Hexagonal RbMnZn3F9 from first principles

The starting structure is that of RbBe3ZnF9 (P-6c2), with Zn replaced by Mn, and Be replaced by Zn.

Method
VASP relaxed the atoms and the lattice in PBE+U, with PBE PAW potentials (F, Mn_pv, Zn, Rb_sv), a 520 eV cutoff, Gaussian smearing of 0.05 eV, U = 3.9 eV on Mn d and 4×4×2 k-points along the computed cell's own vectors. r2SCAN was run once at that geometry, with no U, from the same starting spins. The spins are collinear and spin–orbit coupling is left out, so no moment has an orbital part. An atom's moment is the part within a sphere round it, so the atoms' moments needn't add up to the cell's. In a test, such moments on V to Ni lay typically 0.2 to 0.4 μB from measured ordered moments. In a test, a search of spin orders like the one below ended with antiparallel spins for three in four known antiferromagnets, and with parallel ones for seven in eight ferromagnets.

Computing times, on virtual CPUs of a shared server
Method | k-points | Work | Runs | Total CPU time
PBE+U (VASP) | 4×4×2 | 1 cell of 28 atoms, relaxed | 3 | 2.4 h
r2SCAN (VASP) | 4×4×2 | 1 cell of 28 atoms, fixed geometry | 1 | 1.7 h
A total includes any relaxation, mostly from another method's geometry, and further runs for band edges, spin states, other properties or references, whose cells and meshes can differ.

The PBE+U formation energy is against the pure elements, each relaxed by the same method but with no U on Mn. It includes the fitted corrections of Wang et al. (2021) that the Materials Project uses: −0.462 eV for each F and −1.668 eV for each Mn. In a test on known compounds, such values lay typically 0.05 eV per atom from measured enthalpies, and over 0.18 in one case of ten. It doesn't show whether the crystal is stable against other compounds.

Results
Net spin moment of the 28-atom cell: PBE+U gives 10.00 μB, r2SCAN gives 9.99 μB
Formation energy: PBE+U gives −2.718 eV/atom
Volume: PBE+U gives 19.33 Å³ per atom

In PBE+U the state given has parallel spins, and a gap at the computed k-points. Its spins started with sizes of 5 μB on Mn. The crystal was first relaxed from a start with parallel spins, and one other pattern of signs was then tried at that geometry. The first state is the one given. The other had antiparallel spins that cancel, and lay within 1 meV per atom of Mn of it, above or below. So small a difference leaves the true order open. The relaxation kept the symmetry of the atoms and their starting spins. Any distortions of under 0.02 Å were then averaged out.

Structure
The crystal is hexagonal (P-6c2). Its 28-atom cell in extended XYZ format, in Å:
28
Lattice="7.3591 0 0 -3.6796 6.3732 0 0 0 11.5395" pbc="T T T"
F 1.951 1.916 7.019
F 4.364 3.726 7.019
F 4.724 0.731 7.019
F 2.996 3.726 4.521
F 1.241 5.571 2.885
F 0.525 2.513 2.885
F -1.766 4.662 2.885
F -0.525 2.513 8.655
F -1.241 5.571 8.655
F 1.766 4.662 8.655
F 2.996 3.726 1.249
F 5.408 1.916 4.521
F 2.635 0.731 4.521
F 2.635 0.731 1.249
F 5.408 1.916 1.249
F 1.951 1.916 10.291
F 4.364 3.726 10.291
F 4.724 0.731 10.291
Mn 3.68 2.124 5.77
Mn 3.68 2.124 0
Zn 2.007 3.761 2.885
Zn 0.58 6.231 8.655
Zn -2.007 3.761 8.655
Zn 1.426 2.755 8.655
Zn -0.58 6.231 2.885
Zn -1.426 2.755 2.885
Rb 0 0 5.77
Rb 0 0 0

Spin moments in μB, in the same order of atoms:
PBE+U: 0.02 0.02 0.02 0.02 0.00 0.00 0.00 0.00 0.00 0.00 0.02 0.02 0.02 0.02 0.02 0.02 0.02 0.02 4.68 4.68 0.01 0.01 0.01 0.01 0.01 0.01 0.00 0.00
r2SCAN: 0.02 0.02 0.02 0.02 0.00 0.00 0.00 0.00 0.00 0.00 0.02 0.02 0.02 0.02 0.02 0.02 0.02 0.02 4.63 4.63 0.01 0.01 0.01 0.01 0.01 0.01 0.00 0.00